Trigonal Y2LuB6 from first principles

This crystal was built from YB2 (P6/mmm) by replacing 33.3% of the Y by Lu in an ordered pattern.

Method
VASP relaxed the cell in PBEsol, with PBE PAW potentials (B, Y_sv, Lu), a 520 eV cutoff, Gaussian smearing of 0.1 eV. A copy was also relaxed with the machine-learned potential PET-OMAD-S.

Computing times, on virtual CPUs of a shared server
Method | k-points | One run
PBEsol (VASP) | 7×7×7 | 89 s on 1 CPU
MS2 (VASP) | 7×7×7 | 3.1 min on 2 CPUs
PET-OMAD-S | n/a | under 1 s on 1 CPU
One run is the wall time to compute the 9-atom cell from scratch, at fixed geometry with those k-points, plus any analysis of its bands, orbitals and charges, which differs between methods.

PBEsol: This metal's phonons change too much with the k-mesh or smearing to give. The thermal expansion is from quasi-harmonic theory to first order, for the perfect crystal. Against 85 measured crystals, PBEsol's mean coefficient was typically 8% off in insulators and 12% in metals, mostly too low, and one time in ten a quarter off or more. The phonons were computed in supercells, with k-meshes of their own and a smearing of 0.3 eV. The learned potential's expansion is only a rough guide: typically 10% off PBEsol's, and at times a third or more. A metal's electrons add a small part, which the learned potential leaves out. The heat capacity is that of harmonic phonons and any free electrons at the static lattice, with the work of expansion. Against 97 measured crystals, PBEsol's heat capacity was typically 1.5% off, and one time in ten 5% or more.

Structure
Trigonal, R-3m (No. 166, hexagonal axes), with a = 5.640 Å, c = 11.304 Å
B 18g (0, 0.3354, 1/2)
Lu 3a (0, 0, 0)
Y 6c (0, 0, 0.3342)

Properties
Method | Formation energy (eV/atom) | Volume per atom (Å³) | Mean linear thermal expansion coefficient at 300 K (10⁻⁶/K) | Heat capacity at constant pressure at 300 K (J/(K·mol of atoms))
PBEsol | −0.660 | 11.53 | 5.98 | 18.1
PET-OMAD-S | −0.619 | 11.48 | 11.08 | 18.4

It has no band gap in PBEsol, and the states at the Fermi level are mainly Y d and B p.

Stability
At 0 K, PBEsol finds no imaginary vibration at the zone centre. Its PBEsol energy of mixing from YB2 and LuB2 in the P6/mmm structure is +7 meV/atom.